Relaxed structures: SiC

Biaxial strain was applied to SiC in the (10-10) plane. Positive strain is tensile. The atoms and the rest of the lattice relaxed, so that the only stress is the imposed one.

SiC (P3m1), -2.4% biaxial strain in the (10-10) plane, relaxed in PBEsol (Quantum ESPRESSO):
{"group": "Cm", "cell": {"a": 5.38, "b": 3.004, "c": 12.289, "beta": 90.4}, "sites": [["C", "2a", 0.0052, 0, 0.9509], ["C", "2a", 0.1673, 0.5, 0.3504], ["C", "2a", 0.3292, 0, 0.7506], ["C", "2a", 0.3361, 0, 0.1505], ["C", "2a", 0.4983, 0.5, 0.5501], ["Si", "2a", 0, 0, 0.7998], ["Si", "2a", 0.167, 0.5, 0.1995], ["Si", "2a", 0.3293, 0, 0.5994], ["Si", "2a", 0.336, 0, 0.9997], ["Si", "2a", 0.4982, 0.5, 0.3992]]}

SiC (P3m1), -1.2% biaxial strain in the (10-10) plane, relaxed in PBEsol (Quantum ESPRESSO):
{"group": "Cm", "cell": {"a": 5.355, "b": 3.041, "c": 12.44, "beta": 90.19}, "sites": [["C", "2a", 0.0025, 0, 0.9507], ["C", "2a", 0.167, 0.5, 0.3501], ["C", "2a", 0.3313, 0, 0.7503], ["C", "2a", 0.3347, 0, 0.1503], ["C", "2a", 0.4992, 0.5, 0.5498], ["Si", "2a", 0, 0, 0.8], ["Si", "2a", 0.1668, 0.5, 0.1997], ["Si", "2a", 0.3314, 0, 0.5996], ["Si", "2a", 0.3346, 0, 0], ["Si", "2a", 0.4991, 0.5, 0.3994]]}

SiC (P3m1), +1.2% biaxial strain in the (10-10) plane, relaxed in PBEsol (Quantum ESPRESSO):
{"group": "Cm", "cell": {"a": 5.31, "b": 3.115, "c": 12.742, "beta": 90.18}, "sites": [["C", "2a", 0.0007, 0, 0.4505], ["C", "2a", 0.1664, 0.5, 0.6502], ["C", "2a", 0.3321, 0, 0.85], ["C", "2a", 0.3352, 0, 0.25], ["C", "2a", 0.4977, 0.5, 0.0497], ["Si", "2a", 0, 0, 0.1997], ["Si", "2a", 0.0008, 0, 0.6002], ["Si", "2a", 0.1665, 0.5, 0.7999], ["Si", "2a", 0.3322, 0, 0.9997], ["Si", "2a", 0.3351, 0, 0.4001]]}

SiC (P3m1), +2.4% biaxial strain in the (10-10) plane, relaxed in PBEsol (Quantum ESPRESSO):
{"group": "Cm", "cell": {"a": 5.29, "b": 3.152, "c": 12.893, "beta": 90.36}, "sites": [["C", "2a", 0.0044, 0, 0.9502], ["C", "2a", 0.1631, 0.5, 0.7499], ["C", "2a", 0.169, 0.5, 0.1499], ["C", "2a", 0.3339, 0, 0.3497], ["C", "2a", 0.4986, 0.5, 0.5494], ["Si", "2a", 0.1633, 0.5, 0.6], ["Si", "2a", 0.1689, 0.5, 0.0005], ["Si", "2a", 0.3337, 0, 0.2002], ["Si", "2a", 0.4985, 0.5, 0.3999], ["Si", "2a", 0.5, 0.5, 0.8004]]}

SiC (P3m1), +2.4% biaxial strain in the (10-10) plane, other dimensions held, relaxed in PBEsol (Quantum ESPRESSO):
{"group": "Cm", "cell": {"a": 5.331, "b": 3.152, "c": 12.893, "beta": 90.0}, "sites": [["C", "2a", 0.0034, 0, 0.9503], ["C", "2a", 0.1642, 0.5, 0.7499], ["C", "2a", 0.1685, 0.5, 0.1499], ["C", "2a", 0.3338, 0, 0.3497], ["C", "2a", 0.499, 0.5, 0.5495], ["Si", "2a", 0.164, 0.5, 0.5999], ["Si", "2a", 0.1683, 0.5, 0.0004], ["Si", "2a", 0.3336, 0, 0.2001], ["Si", "2a", 0.4988, 0.5, 0.3999], ["Si", "2a", 0.4998, 0.5, 0.8003]]}
